Relaxed structures: Na2CoGeO4

Biaxial strain was applied to Na2CoGeO4 in the (100) plane. Positive strain is tensile. Indices refer to the conventional cell of the ordered crystal (Pmn21). The atoms and the rest of the lattice relaxed, so that the only stress is the imposed one.

Na2CoGeO4 (Pmn21), spin-polarized, relaxed in PBEsol (VASP):
{"group": "Pmn2_1", "cell": {"a": 6.364, "b": 6.209, "c": 5.354}, "sites": [["Co", "2a", 0, 0.1508, 0.0047], ["Ge", "2a", 0, 0.8492, 0.4994], ["Na", "4b", 0.2478, 0.3351, 0.5112], ["O", "2a", 0, 0.104, 0.6445], ["O", "2a", 0, 0.8774, 0.1703], ["O", "4b", 0.2308, 0.6986, 0.5793]]}

Na2CoGeO4 (Pmn21), -2% biaxial strain in the (100) plane, spin-polarized, relaxed in PBEsol (VASP):
{"group": "Pmn2_1", "cell": {"a": 6.457, "b": 6.085, "c": 5.247}, "sites": [["Co", "2a", 0, 0.1584, 0.0072], ["Ge", "2a", 0, 0.8494, 0.4997], ["Na", "4b", 0.2489, 0.3355, 0.5135], ["O", "2a", 0, 0.1107, 0.6421], ["O", "2a", 0, 0.8768, 0.1646], ["O", "4b", 0.2288, 0.6989, 0.5797]]}

Na2CoGeO4 (Pmn21), -1% biaxial strain in the (100) plane, spin-polarized, relaxed in PBEsol (VASP):
{"group": "Pmn2_1", "cell": {"a": 6.408, "b": 6.147, "c": 5.3}, "sites": [["Co", "2a", 0, 0.1545, 0.0059], ["Ge", "2a", 0, 0.8493, 0.4995], ["Na", "4b", 0.2483, 0.3354, 0.5123], ["O", "2a", 0, 0.1073, 0.6433], ["O", "2a", 0, 0.877, 0.1675], ["O", "4b", 0.2298, 0.6986, 0.5796]]}

Na2CoGeO4 (Pmn21), +1% biaxial strain in the (100) plane, spin-polarized, relaxed in PBEsol (VASP):
{"group": "Pmn2_1", "cell": {"a": 6.323, "b": 6.271, "c": 5.407}, "sites": [["Co", "2a", 0, 0.1473, 0.0036], ["Ge", "2a", 0, 0.8491, 0.4992], ["Na", "4b", 0.2475, 0.3346, 0.5103], ["O", "2a", 0, 0.1009, 0.6456], ["O", "2a", 0, 0.8779, 0.1731], ["O", "4b", 0.2317, 0.6988, 0.579]]}

Na2CoGeO4 (Pmn21), +2% biaxial strain in the (100) plane, spin-polarized, relaxed in PBEsol (VASP):
{"group": "Pmn2_1", "cell": {"a": 6.287, "b": 6.334, "c": 5.461}, "sites": [["Co", "2a", 0, 0.144, 0.0026], ["Ge", "2a", 0, 0.8494, 0.499], ["Na", "4b", 0.2473, 0.334, 0.5096], ["O", "2a", 0, 0.0981, 0.6466], ["O", "2a", 0, 0.8785, 0.1757], ["O", "4b", 0.2326, 0.6994, 0.5785]]}

Na2CoGeO4 (Pmn21), +2% biaxial strain in the (100) plane, other dimensions held, spin-polarized, relaxed in PBEsol (VASP):
{"group": "Pmn2_1", "cell": {"a": 6.363, "b": 6.334, "c": 5.461}, "sites": [["Co", "2a", 0, 0.1451, 0.0029], ["Ge", "2a", 0, 0.8502, 0.4991], ["Na", "4b", 0.2476, 0.3332, 0.5107], ["O", "2a", 0, 0.0993, 0.6466], ["O", "2a", 0, 0.8794, 0.1753], ["O", "4b", 0.2315, 0.7014, 0.5774]]}
